Relaxed structures: HfMo3Se2Te6

In HfMo3Se2Te6, every Hf atom was replaced by Zr, Nb or Sn. Each began in the structure of HfMo3Se2Te6, and the atoms and the lattice relaxed within its symmetry.

HfMo3Se2Te6 (P3m1), relaxed in LDA (VASP):
{"group": "P3m1", "cell": {"a": 3.485, "c": 27.069}, "sites": [["Hf", "1a", 0, 0, 0.6169], ["Mo", "1a", 0, 0, 0.1193], ["Mo", "1b", "1/3", "2/3", 0.374], ["Mo", "1b", "1/3", "2/3", 0.8817], ["Se", "1b", "1/3", "2/3", 0.0616], ["Se", "1b", "1/3", "2/3", 0.5565], ["Te", "1a", 0, 0, 0.3077], ["Te", "1a", 0, 0, 0.4405], ["Te", "1a", 0, 0, 0.8151], ["Te", "1a", 0, 0, 0.9479], ["Te", "1b", "1/3", "2/3", 0.1864], ["Te", "1b", "1/3", "2/3", 0.6924]]}

ZrMo3Se2Te6 (P3m1), relaxed in rVV10 (our DFT code):
{"group": "P3m1", "cell": {"a": 3.619, "c": 27.852}, "sites": [["Mo", "1a", 0, 0, 0.1194], ["Mo", "1b", "1/3", "2/3", 0.3741], ["Mo", "1b", "1/3", "2/3", 0.8816], ["Se", "1b", "1/3", "2/3", 0.0626], ["Se", "1b", "1/3", "2/3", 0.557], ["Te", "1a", 0, 0, 0.309], ["Te", "1a", 0, 0, 0.4395], ["Te", "1a", 0, 0, 0.8163], ["Te", "1a", 0, 0, 0.9467], ["Te", "1b", "1/3", "2/3", 0.1853], ["Te", "1b", "1/3", "2/3", 0.6915], ["Zr", "1a", 0, 0, 0.617]]}

NbMo3Se2Te6 (P3m1), spin-polarized, relaxed in r2SCAN+rVV10 (our DFT code):
{"group": "P3m1", "cell": {"a": 3.522, "c": 27.702}, "sites": [["Mo", "1a", 0, 0, 0.1195], ["Mo", "1b", "1/3", "2/3", 0.3767], ["Mo", "1b", "1/3", "2/3", 0.8792], ["Nb", "1a", 0, 0, 0.6177], ["Se", "1b", "1/3", "2/3", 0.0629], ["Se", "1b", "1/3", "2/3", 0.5598], ["Te", "1a", 0, 0, 0.3118], ["Te", "1a", 0, 0, 0.4418], ["Te", "1a", 0, 0, 0.8141], ["Te", "1a", 0, 0, 0.9441], ["Te", "1b", "1/3", "2/3", 0.1851], ["Te", "1b", "1/3", "2/3", 0.6872]]}

NbMo3Se2Te6 (P3m1), spin-polarized, relaxed in rVV10 (our DFT code):
{"group": "P3m1", "cell": {"a": 3.574, "c": 27.784}, "sites": [["Mo", "1a", 0, 0, 0.1194], ["Mo", "1b", "1/3", "2/3", 0.3767], ["Mo", "1b", "1/3", "2/3", 0.8792], ["Nb", "1a", 0, 0, 0.6178], ["Se", "1b", "1/3", "2/3", 0.062], ["Se", "1b", "1/3", "2/3", 0.5593], ["Te", "1a", 0, 0, 0.3108], ["Te", "1a", 0, 0, 0.4427], ["Te", "1a", 0, 0, 0.813], ["Te", "1a", 0, 0, 0.945], ["Te", "1b", "1/3", "2/3", 0.186], ["Te", "1b", "1/3", "2/3", 0.688]]}

NbMo3Se2Te6 (P3m1), spin-polarized, relaxed in BEEF-vdW (VASP):
{"group": "P3m1", "cell": {"a": 3.547, "c": 28.598}, "sites": [["Mo", "1a", 0, 0, 0.1204], ["Mo", "1b", "1/3", "2/3", 0.3773], ["Mo", "1b", "1/3", "2/3", 0.8781], ["Nb", "1a", 0, 0, 0.6176], ["Se", "1b", "1/3", "2/3", 0.0647], ["Se", "1b", "1/3", "2/3", 0.561], ["Te", "1a", 0, 0, 0.3135], ["Te", "1a", 0, 0, 0.441], ["Te", "1a", 0, 0, 0.8143], ["Te", "1a", 0, 0, 0.9418], ["Te", "1b", "1/3", "2/3", 0.1847], ["Te", "1b", "1/3", "2/3", 0.6855]]}

SnMo3Se2Te6 (P3m1), unstable to distortion according to a learned potential, relaxed in rVV10 (our DFT code):
{"group": "P3m1", "cell": {"a": 3.603, "c": 28.571}, "sites": [["Mo", "1a", 0, 0, 0.1203], ["Mo", "1b", "1/3", "2/3", 0.3694], ["Mo", "1b", "1/3", "2/3", 0.8875], ["Se", "1b", "1/3", "2/3", 0.0647], ["Se", "1b", "1/3", "2/3", 0.5478], ["Sn", "1a", 0, 0, 0.6087], ["Te", "1a", 0, 0, 0.3057], ["Te", "1a", 0, 0, 0.4333], ["Te", "1a", 0, 0, 0.8238], ["Te", "1a", 0, 0, 0.9513], ["Te", "1b", "1/3", "2/3", 0.1848], ["Te", "1b", "1/3", "2/3", 0.7027]]}

SnMo3Se2Te6 (P3m1), unstable to distortion according to a learned potential, relaxed in LDA (VASP):
{"group": "P3m1", "cell": {"a": 3.477, "c": 27.663}, "sites": [["Mo", "1a", 0, 0, 0.12], ["Mo", "1b", "1/3", "2/3", 0.3696], ["Mo", "1b", "1/3", "2/3", 0.8867], ["Se", "1b", "1/3", "2/3", 0.0635], ["Se", "1b", "1/3", "2/3", 0.5486], ["Sn", "1a", 0, 0, 0.6112], ["Te", "1a", 0, 0, 0.3046], ["Te", "1a", 0, 0, 0.4348], ["Te", "1a", 0, 0, 0.8216], ["Te", "1a", 0, 0, 0.9517], ["Te", "1b", "1/3", "2/3", 0.1858], ["Te", "1b", "1/3", "2/3", 0.7019]]}

SnMo3Se2Te6 (P3m1), unstable to distortion according to a learned potential, relaxed in BEEF-vdW (VASP):
{"group": "P3m1", "cell": {"a": 3.58, "c": 29.39}, "sites": [["Mo", "1a", 0, 0, 0.1207], ["Mo", "1b", "1/3", "2/3", 0.3698], ["Mo", "1b", "1/3", "2/3", 0.8856], ["Se", "1b", "1/3", "2/3", 0.0669], ["Se", "1b", "1/3", "2/3", 0.552], ["Sn", "1a", 0, 0, 0.6111], ["Te", "1a", 0, 0, 0.3082], ["Te", "1a", 0, 0, 0.4315], ["Te", "1a", 0, 0, 0.824], ["Te", "1a", 0, 0, 0.9472], ["Te", "1b", "1/3", "2/3", 0.1829], ["Te", "1b", "1/3", "2/3", 0.7001]]}
